Relaxed structures: MnRh4CuGa2

One point defect at a time was put into MnRh4CuGa2: Cu-on-Mn antisite; Ga-on-Mn antisite; Ga vacancy (site 1 of 2). The perfect cell has 32 atoms. Its lattice was held, and the atoms relaxed.

MnRh4CuGa2 (P4/mmm), spin-polarized, not the ground state, relaxed in r2SCAN:
{"group": "P4/mmm", "cell": {"a": 4.228, "c": 5.977}, "sites": [["Cu", "1d", 0.5, 0.5, 0.5], ["Ga", "1b", 0, 0, 0.5], ["Ga", "1c", 0.5, 0.5, 0], ["Mn", "1a", 0, 0, 0], ["Rh", "4i", 0, 0.5, 0.2534]]}

A neutral Cu-on-Mn antisite in MnRh4CuGa2 (P4/mmm), 32-atom cell, spin-polarized, not the ground state, relaxed in r2SCAN:
{"group": "I4/mmm", "cell": {"a": 8.456, "c": 11.955}, "sites": [["Cu", "2a", 0, 0, 0], ["Cu", "8f", 0.25, 0.25, 0.25], ["Ga", "4d", 0, 0.5, 0.25], ["Ga", "4e", 0, 0, 0.2496], ["Ga", "8h", 0.2496, 0.2496, 0], ["Mn", "2b", 0, 0, 0.5], ["Mn", "4c", 0, 0.5, 0], ["Rh", "16n", 0, 0.2487, 0.1258], ["Rh", "16n", 0, 0.2497, 0.3735]]}

A neutral Cu-on-Mn antisite in MnRh4CuGa2 (P4/mmm), 32-atom cell, spin-polarized, not the ground state, relaxed in PBEsol:
{"group": "I4/mmm", "cell": {"a": 8.388, "c": 11.899}, "sites": [["Cu", "2a", 0, 0, 0], ["Cu", "8f", 0.25, 0.25, 0.25], ["Ga", "4d", 0, 0.5, 0.25], ["Ga", "4e", 0, 0, 0.2489], ["Ga", "8h", 0.2493, 0.2493, 0], ["Mn", "2b", 0, 0, 0.5], ["Mn", "4c", 0, 0.5, 0], ["Rh", "16n", 0, 0.2496, 0.3753], ["Rh", "16n", 0, 0.2515, 0.1249]]}

A neutral Ga-on-Mn antisite in MnRh4CuGa2 (P4/mmm), 32-atom cell, spin-polarized, not the ground state, relaxed in r2SCAN:
{"group": "I4/mmm", "cell": {"a": 8.456, "c": 11.955}, "sites": [["Cu", "8f", 0.25, 0.25, 0.25], ["Ga", "2a", 0, 0, 0], ["Ga", "4d", 0, 0.5, 0.25], ["Ga", "4e", 0, 0, 0.2529], ["Ga", "8h", 0.2468, 0.2468, 0.5], ["Mn", "2b", 0, 0, 0.5], ["Mn", "4c", 0, 0.5, 0], ["Rh", "16n", 0, 0.2465, 0.1246], ["Rh", "16n", 0, 0.2508, 0.3728]]}

A neutral Ga-on-Mn antisite in MnRh4CuGa2 (P4/mmm), 32-atom cell, spin-polarized, not the ground state, relaxed in PBEsol:
{"group": "I4/mmm", "cell": {"a": 8.388, "c": 11.899}, "sites": [["Cu", "8f", 0.25, 0.25, 0.25], ["Ga", "2a", 0, 0, 0], ["Ga", "4d", 0, 0.5, 0.25], ["Ga", "4e", 0, 0, 0.2527], ["Ga", "8h", 0.247, 0.247, 0.5], ["Mn", "2b", 0, 0, 0.5], ["Mn", "4c", 0, 0.5, 0], ["Rh", "16n", 0, 0.2488, 0.1239], ["Rh", "16n", 0, 0.2509, 0.3744]]}

A neutral Ga vacancy (site 1 of 2) in MnRh4CuGa2 (P4/mmm), 32-atom cell, spin-polarized, not the ground state, relaxed in r2SCAN:
{"group": "I4/mmm", "cell": {"a": 8.456, "c": 11.955}, "sites": [["Cu", "8h", 0.2482, 0.2482, 0.5], ["Ga", "2a", 0, 0, 0], ["Ga", "4c", 0, 0.5, 0], ["Ga", "8f", 0.25, 0.25, 0.25], ["Mn", "4d", 0, 0.5, 0.25], ["Mn", "4e", 0, 0, 0.2526], ["Rh", "16n", 0, 0.2464, 0.3785], ["Rh", "16n", 0, 0.2495, 0.1235]]}

A neutral Ga vacancy (site 1 of 2) in MnRh4CuGa2 (P4/mmm), 32-atom cell, spin-polarized, not the ground state, relaxed in PBEsol:
{"group": "I4/mmm", "cell": {"a": 8.388, "c": 11.899}, "sites": [["Cu", "8h", 0.2483, 0.2483, 0], ["Ga", "2b", 0, 0, 0.5], ["Ga", "4c", 0, 0.5, 0], ["Ga", "8f", 0.25, 0.25, 0.25], ["Mn", "4d", 0, 0.5, 0.25], ["Mn", "4e", 0, 0, 0.2469], ["Rh", "16n", 0, 0.2454, 0.123], ["Rh", "16n", 0, 0.2497, 0.3746]]}
